Relaxed structures: CsIn3

One point defect at a time was put into CsIn3: In vacancy (6-fold site); Cs vacancy (16-fold site). The perfect cell has 24 atoms. Its lattice was held, and the atoms relaxed.

CsIn3 (F222), relaxed in r2SCAN:
{"group": "F222", "cell": {"a": 10.078, "b": 10.078, "c": 16.916}, "sites": [["Cs", "4a", 0, 0, 0], ["Cs", "8h", 0.25, 0.25, 0.627], ["In", "4b", 0, 0, 0.5], ["In", "16k", 0.1033, 0.1035, 0.2212], ["In", "16k", 0.152, 0.1518, 0.3914]]}

CsIn3 (F222), relaxed in PBEsol:
{"group": "F222", "cell": {"a": 9.957, "b": 9.957, "c": 16.765}, "sites": [["Cs", "4a", 0, 0, 0], ["Cs", "8h", 0.25, 0.25, 0.6263], ["In", "4b", 0, 0, 0.5], ["In", "16k", 0.1032, 0.1033, 0.2201], ["In", "16k", 0.1511, 0.1509, 0.3913]]}

A neutral Cs vacancy (16-fold site) in CsIn3 (F222), 24-atom cell, relaxed in r2SCAN:
{"group": "C222", "cell": {"a": 10.078, "b": 16.916, "c": 10.078}, "sites": [["Cs", "2c", 0, 0.5, 0.5], ["Cs", "8l", 0.234, 0.119, 0.2349], ["In", "2b", 0, 0.5, 0], ["In", "2d", 0, 0, 0.5], ["In", "8l", 0.103, 0.2797, 0.6028], ["In", "8l", 0.104, 0.2174, 0.8958], ["In", "8l", 0.1482, 0.3894, 0.8479], ["In", "8l", 0.1525, 0.1093, 0.65]]}

A neutral Cs vacancy (16-fold site) in CsIn3 (F222), 24-atom cell, relaxed in PBEsol:
{"group": "C222", "cell": {"a": 9.957, "b": 16.765, "c": 9.957}, "sites": [["Cs", "2c", 0, 0.5, 0.5], ["Cs", "8l", 0.2329, 0.1176, 0.234], ["In", "2b", 0, 0.5, 0], ["In", "2d", 0, 0, 0.5], ["In", "8l", 0.1027, 0.2804, 0.6027], ["In", "8l", 0.1039, 0.2165, 0.8958], ["In", "8l", 0.1468, 0.3892, 0.8484], ["In", "8l", 0.1525, 0.1092, 0.6487]]}
